Computed properties of PbLa2Cu2O6 (I4/mmm)

PbLa2Cu2O6 was modelled from SrLa2Cu2O6 (I4/mmm) by replacing Sr by Pb.

PBEsol: plane-wave DFT (Quantum ESPRESSO), gave the structure
SevenNet-0: machine-learned potential, relaxed for itself

Computing times, on virtual CPUs of a shared server
Method | k-points | One run
PBEsol (Quantum ESPRESSO) | 8×8×8 | 3.3 min on 8 CPUs
revTPSS (VASP) | 8×8×8 | not given
SevenNet-0 | n/a | under 1 s on 1 CPU
One run is the wall time to compute the 11-atom cell from scratch, at fixed geometry with those k-points, plus any analysis of its bands, orbitals and charges, which differs between methods.

A machine-learned potential finds that this structure, once disturbed, distorts and gains at least 20 meV per atom. The density of states is a broadened average over interpolated bands, and can be 20% or more from the value at the Fermi level itself.

data_PbLa2Cu2O6
_symmetry_space_group_name_H-M 'I4/mmm'
_symmetry_Int_Tables_number 139
_cell_length_a 3.823
_cell_length_b 3.823
_cell_length_c 20.05
_cell_angle_alpha 90
_cell_angle_beta 90
_cell_angle_gamma 90
loop_
_atom_site_label
_atom_site_fract_x
_atom_site_fract_y
_atom_site_fract_z
O1 0 0.5 0.0923
O2 0 0 0.2932
Cu1 0 0 0.409
Pb1 0 0 0
La1 0 0 0.1782

Property | PBEsol | SevenNet-0
Formation energy (eV/atom) | −1.975 | −1.945
Volume per atom (Å³) | 13.32 | 13.83
Bulk modulus (GPa) | n/a | 128
Density of states within 0.4 eV of E_F (states/eV per atom) | 0.17 | n/a

It has no band gap in PBEsol, and the states at the Fermi level are mainly Cu d and O p.

At 0 K, SevenNet-0 finds it unstable, with imaginary vibration at the zone centre (down to 30i cm⁻¹).